Crystal record: Co2Hf3Ge4 (C2/m)

The starting structure is a calculated one from the Alexandria database (agm003337789).

The geometry is from PBEsol (our DFT code, 420 eV cutoff) under symmetry constraints. Values from the hybrid HSE06 (our DFT code) and the machine-learned potential PET-OMat-S follow a separate relaxation.

Computing times, on virtual CPUs of a shared AMD EPYC server
Method | k-points | One run
PBEsol (our DFT code) | 9×9×5 | 1.8 min on 1 CPU
r2SCAN (VASP) | 9×9×5 | not given
HSE06 (our DFT code) | 9×9×5 | 2.3 min on 12 CPUs
RPA@r2SCAN (VASP) | n/a | not given
PET-OMat-S | n/a | under 1 s on 1 CPU
PBEsol+DMFT (w2dynamics) | 10×10×6 | not given
One run is the wall time to compute the 9-atom cell from scratch, at fixed geometry with those k-points, plus any analysis of its bands, orbitals and charges, which differs between methods. The RPA's time for a cell covers about twenty starts of its program, on the primitive cell and several k-meshes, which count as one run. DMFT's k-points and times are for primitive cells, which can have fewer atoms, and one run covers its bands and all the iterations of its loop.

The properties listed below are for a state with no moment on Co. HSE06 tends to make a metal's bands too wide and its moments too large, so a GGA is often nearer to measurement. The density of states is a broadened average over interpolated bands, and can be 20% or more from the value at the Fermi level itself.

Property | Method and value
Formation energy (eV/atom) | PBEsol gives −0.609, HSE06 gives −0.448, PET-OMat-S gives −0.536
Volume per atom (Å³) | PBEsol gives 15.69, HSE06 gives 15.87, PET-OMat-S gives 16.25
Bulk modulus (GPa) | PET-OMat-S gives 142
Density of states at E_F (states/eV per atom) | PBEsol gives 0.59, HSE06 gives 0.34
Highest phonon at Γ (cm⁻¹) | PBEsol gives 319, PET-OMat-S gives 306

It has no band gap in PBEsol, and the states at the Fermi level are mainly Co d and Hf d. It has none in HSE06 either. Dynamical mean-field theory (PBEsol+DMFT in w2dynamics; U = 7.3 eV and J = 0.88 eV on Co d) describes the paramagnet at 600 K. Such results depend on U and J. The paramagnet is a Fermi liquid. It has a mass enhancement of 1.3 and no large unscreened d moment.

At 0 K, PBEsol finds no imaginary vibration at the zone centre. The RPA's numerical error is about 5 meV per atom in a crystal with a clear gap and 15 in one without, or at times three times that, so it doesn't resolve smaller differences. Its formation energies count from magnetic elements whose own energies can be 0.1 to 0.2 eV per atom off. In RPA@r2SCAN (VASP), at the PBEsol geometry and so with some strain energy, this crystal's formation energy from the elements is −0.493 eV/atom.

data_Co2Hf3Ge4
_symmetry_space_group_name_H-M 'C2/m'
_symmetry_Int_Tables_number 12
_cell_length_a 9.962
_cell_length_b 3.969
_cell_length_c 7.577
_cell_angle_alpha 90
_cell_angle_beta 109.55
_cell_angle_gamma 90
loop_
_atom_site_label
_atom_site_fract_x
_atom_site_fract_y
_atom_site_fract_z
Co1 0.3093 0 0.629
Ge1 0.0813 0 0.392
Ge2 0.7043 0 0.0751
Hf1 0 0 0
Hf2 0.3703 0 0.3099